Relaxed structures: Ge5Si7

In Ge5Si7, one Ge atom in 10 (site 5 of 5) was replaced by Al or Ga. All runs used one cell of 24 atoms, in which the atoms and the lattice relaxed.

Ge5Si7 (P1), relaxed in PBE (GPAW):
24
Lattice="2.2817 -3.9565 -6.4595 -2.2773 -3.947 6.4552 -7.9792 1.9768 -6.4562" pbc="T T T"
Ge -4.986 -1.979 -10.228
Si -6.516 -1.977 -8.349
Si -2.254 -3.955 -8.038
Ge -6.067 -3.952 -7.012
Ge -6.069 -0.001 -7.009
Si -3.761 -3.952 -6.216
Si -7.591 -3.95 -5.127
Si -7.594 0.002 -5.125
Ge -3.386 -1.977 -4.859
Si -1.111 -5.929 -4.003
Si -1.113 -1.977 -4.001
Ge -7.265 -1.974 -3.771
Ge -4.932 -5.926 -2.923
Ge -4.935 -1.975 -2.921
Si -0.778 -3.953 -2.688
Si -8.796 -1.972 -1.892
Si -4.534 -3.951 -1.58
Si -2.286 -3.951 -0.837
Si -2.288 0.001 -0.835
Si -6.04 -3.948 0.241
Ge -1.895 -5.926 0.525
Ge -1.897 -1.975 0.527
Ge -5.665 -1.972 1.598
Si -3.057 -3.948 3.77

Al substituting for Ge (site 5 of 5) in Ge5Si7 (P1), 1 in 10, relaxed in PBE (GPAW):
24
Lattice="2.2769 -3.9445 -6.4455 -2.2879 -3.9596 6.4509 -8.0401 1.9693 -6.4688" pbc="T T T"
Ge -5.045 -1.987 -10.216
Si -6.597 -1.981 -8.353
Si -2.292 -3.95 -8.031
Ge -6.129 -3.956 -7.028
Al -6.084 -0.001 -7.01
Si -3.818 -3.95 -6.216
Si -7.66 -3.959 -5.13
Si -7.675 -0.009 -5.148
Ge -3.398 -1.974 -4.854
Si -1.171 -5.919 -4.001
Si -1.128 -1.984 -3.989
Ge -7.333 -1.968 -3.767
Ge -4.99 -5.929 -2.928
Ge -4.982 -1.986 -2.931
Si -0.773 -3.966 -2.686
Si -8.893 -1.987 -1.909
Si -4.546 -3.959 -1.572
Si -2.295 -3.953 -0.846
Si -2.312 -0.004 -0.841
Si -6.064 -3.963 0.234
Ge -1.911 -5.931 0.533
Ge -1.919 -1.98 0.541
Ge -5.701 -1.987 1.585
Si -3.082 -3.946 3.757

Ga substituting for Ge (site 5 of 5) in Ge5Si7 (P1), 1 in 10, relaxed in PBE (GPAW):
24
Lattice="2.2748 -3.9411 -6.4398 -2.2862 -3.9572 6.4456 -8.0301 1.9677 -6.4622" pbc="T T T"
Ge -5.038 -1.986 -10.208
Si -6.585 -1.972 -8.34
Si -2.288 -3.947 -8.023
Ge -6.12 -3.953 -7.021
Ga -6.078 -0.001 -7.005
Si -3.813 -3.947 -6.209
Si -7.651 -3.957 -5.126
Si -7.657 -0.01 -5.149
Ge -3.397 -1.97 -4.852
Si -1.164 -5.917 -3.995
Si -1.128 -1.981 -3.986
Ge -7.323 -1.967 -3.764
Ge -4.985 -5.925 -2.925
Ge -4.977 -1.984 -2.928
Si -0.774 -3.961 -2.681
Si -8.875 -1.994 -1.9
Si -4.548 -3.956 -1.569
Si -2.297 -3.95 -0.843
Si -2.308 -0.004 -0.839
Si -6.076 -3.959 0.231
Ge -1.91 -5.927 0.533
Ge -1.913 -1.978 0.541
Ge -5.694 -1.988 1.584
Si -3.074 -3.946 3.758
